Relaxed structures: Ti2TaCo3

A uniaxial stress strained Ti2TaCo3 along [001]. Positive strain is tensile. Indices refer to the conventional cell of the ordered crystal (Cm). The atoms and the rest of the lattice relaxed, so that the only stress is the imposed one.

Ti2TaCo3 (Cm), -0.8% uniaxial strain along [001], relaxed in r2SCAN:
{"group": "Cm", "cell": {"a": 11.313, "b": 3.691, "c": 7.672, "beta": 91.23}, "sites": [["Co", "2a", 0.0753, 0.5, 0.1062], ["Co", "2a", 0.0837, 0, 0.391], ["Co", "2a", 0.2494, 0, 0.1289], ["Co", "2a", 0.2532, 0, 0.6182], ["Co", "2a", 0.2533, 0.5, 0.8858], ["Co", "2a", 0.4185, 0, 0.3732], ["Ta", "2a", 0.3972, 0, 0.8853], ["Ta", "2a", 0.4057, 0.5, 0.5992], ["Ti", "2a", 0.0995, 0.5, 0.6202], ["Ti", "2a", 0.1035, 0, 0.891], ["Ti", "2a", 0.227, 0.5, 0.3329], ["Ti", "2a", 0.4337, 0.5, 0.1681]]}

Ti2TaCo3 (Cm), -0.8% uniaxial strain along [001], relaxed in PBEsol:
{"group": "Cm", "cell": {"a": 11.274, "b": 3.648, "c": 7.653, "beta": 91.13}, "sites": [["Co", "2a", 0.0775, 0.5, 0.1103], ["Co", "2a", 0.084, 0, 0.3879], ["Co", "2a", 0.2511, 0, 0.1288], ["Co", "2a", 0.2516, 0, 0.6172], ["Co", "2a", 0.2517, 0.5, 0.8854], ["Co", "2a", 0.4181, 0, 0.3735], ["Ta", "2a", 0.3976, 0, 0.8847], ["Ta", "2a", 0.4064, 0.5, 0.5991], ["Ti", "2a", 0.0999, 0.5, 0.6202], ["Ti", "2a", 0.1017, 0, 0.8912], ["Ti", "2a", 0.228, 0.5, 0.3355], ["Ti", "2a", 0.4324, 0.5, 0.1661]]}

Ti2TaCo3 (Cm), -1.6% uniaxial strain along [001], relaxed in r2SCAN:
{"group": "Cm", "cell": {"a": 11.32, "b": 3.715, "c": 7.61, "beta": 91.2}, "sites": [["Co", "2a", 0.0747, 0.5, 0.1053], ["Co", "2a", 0.0839, 0, 0.391], ["Co", "2a", 0.2483, 0, 0.1299], ["Co", "2a", 0.2534, 0, 0.6182], ["Co", "2a", 0.2537, 0.5, 0.8866], ["Co", "2a", 0.4192, 0, 0.373], ["Ta", "2a", 0.3971, 0, 0.8856], ["Ta", "2a", 0.4054, 0.5, 0.5994], ["Ti", "2a", 0.0992, 0.5, 0.6201], ["Ti", "2a", 0.104, 0, 0.8905], ["Ti", "2a", 0.227, 0.5, 0.3319], ["Ti", "2a", 0.4341, 0.5, 0.1685]]}

Ti2TaCo3 (Cm), -1.6% uniaxial strain along [001], relaxed in PBEsol:
{"group": "Cm", "cell": {"a": 11.278, "b": 3.672, "c": 7.592, "beta": 91.1}, "sites": [["Co", "2a", 0.0768, 0.5, 0.1096], ["Co", "2a", 0.0841, 0, 0.3876], ["Co", "2a", 0.2503, 0, 0.1297], ["Co", "2a", 0.2518, 0, 0.6171], ["Co", "2a", 0.2521, 0.5, 0.886], ["Co", "2a", 0.4188, 0, 0.3733], ["Ta", "2a", 0.3974, 0, 0.8849], ["Ta", "2a", 0.4062, 0.5, 0.5992], ["Ti", "2a", 0.0998, 0.5, 0.6203], ["Ti", "2a", 0.1022, 0, 0.8909], ["Ti", "2a", 0.2279, 0.5, 0.3349], ["Ti", "2a", 0.4324, 0.5, 0.1665]]}

Ti2TaCo3 (Cm), -2.4% uniaxial strain along [001], relaxed in r2SCAN:
{"group": "Cm", "cell": {"a": 11.329, "b": 3.739, "c": 7.548, "beta": 91.17}, "sites": [["Co", "2a", 0.0742, 0.5, 0.1042], ["Co", "2a", 0.084, 0, 0.3915], ["Co", "2a", 0.2473, 0, 0.131], ["Co", "2a", 0.2538, 0, 0.618], ["Co", "2a", 0.2541, 0.5, 0.8874], ["Co", "2a", 0.4198, 0, 0.3728], ["Ta", "2a", 0.3969, 0, 0.886], ["Ta", "2a", 0.405, 0.5, 0.5996], ["Ti", "2a", 0.0988, 0.5, 0.6199], ["Ti", "2a", 0.1045, 0, 0.8898], ["Ti", "2a", 0.227, 0.5, 0.3308], ["Ti", "2a", 0.4345, 0.5, 0.1689]]}

Ti2TaCo3 (Cm), -2.4% uniaxial strain along [001], relaxed in PBEsol:
{"group": "Cm", "cell": {"a": 11.285, "b": 3.695, "c": 7.53, "beta": 91.08}, "sites": [["Co", "2a", 0.0762, 0.5, 0.1088], ["Co", "2a", 0.0842, 0, 0.3874], ["Co", "2a", 0.2495, 0, 0.1307], ["Co", "2a", 0.2521, 0, 0.617], ["Co", "2a", 0.2525, 0.5, 0.8866], ["Co", "2a", 0.4194, 0, 0.3731], ["Ta", "2a", 0.3972, 0, 0.8852], ["Ta", "2a", 0.406, 0.5, 0.5993], ["Ti", "2a", 0.0996, 0.5, 0.6203], ["Ti", "2a", 0.1027, 0, 0.8905], ["Ti", "2a", 0.2279, 0.5, 0.3342], ["Ti", "2a", 0.4325, 0.5, 0.1668]]}

Ti2TaCo3 (Cm), -2.4% uniaxial strain along [001], other dimensions held, relaxed in r2SCAN:
{"group": "Cm", "cell": {"a": 11.311, "b": 3.666, "c": 7.549, "beta": 91.26}, "sites": [["Co", "2a", 0.0754, 0.5, 0.1084], ["Co", "2a", 0.084, 0, 0.3882], ["Co", "2a", 0.2487, 0, 0.1301], ["Co", "2a", 0.2527, 0.5, 0.8865], ["Co", "2a", 0.2529, 0, 0.6173], ["Co", "2a", 0.419, 0, 0.3726], ["Ta", "2a", 0.3973, 0, 0.8856], ["Ta", "2a", 0.4062, 0.5, 0.5996], ["Ti", "2a", 0.0994, 0.5, 0.6195], ["Ti", "2a", 0.1033, 0, 0.8909], ["Ti", "2a", 0.2283, 0.5, 0.3339], ["Ti", "2a", 0.4329, 0.5, 0.1672]]}

Ti2TaCo3 (Cm), -2.4% uniaxial strain along [001], other dimensions held, relaxed in PBEsol:
{"group": "Cm", "cell": {"a": 11.272, "b": 3.625, "c": 7.53, "beta": 91.13}, "sites": [["Co", "2a", 0.0777, 0.5, 0.1121], ["Co", "2a", 0.0842, 0, 0.3856], ["Co", "2a", 0.2506, 0, 0.1299], ["Co", "2a", 0.251, 0.5, 0.8861], ["Co", "2a", 0.2513, 0, 0.6164], ["Co", "2a", 0.4185, 0, 0.3728], ["Ta", "2a", 0.3978, 0, 0.885], ["Ta", "2a", 0.4067, 0.5, 0.5996], ["Ti", "2a", 0.0997, 0.5, 0.6196], ["Ti", "2a", 0.1016, 0, 0.8911], ["Ti", "2a", 0.2292, 0.5, 0.3364], ["Ti", "2a", 0.4317, 0.5, 0.1654]]}
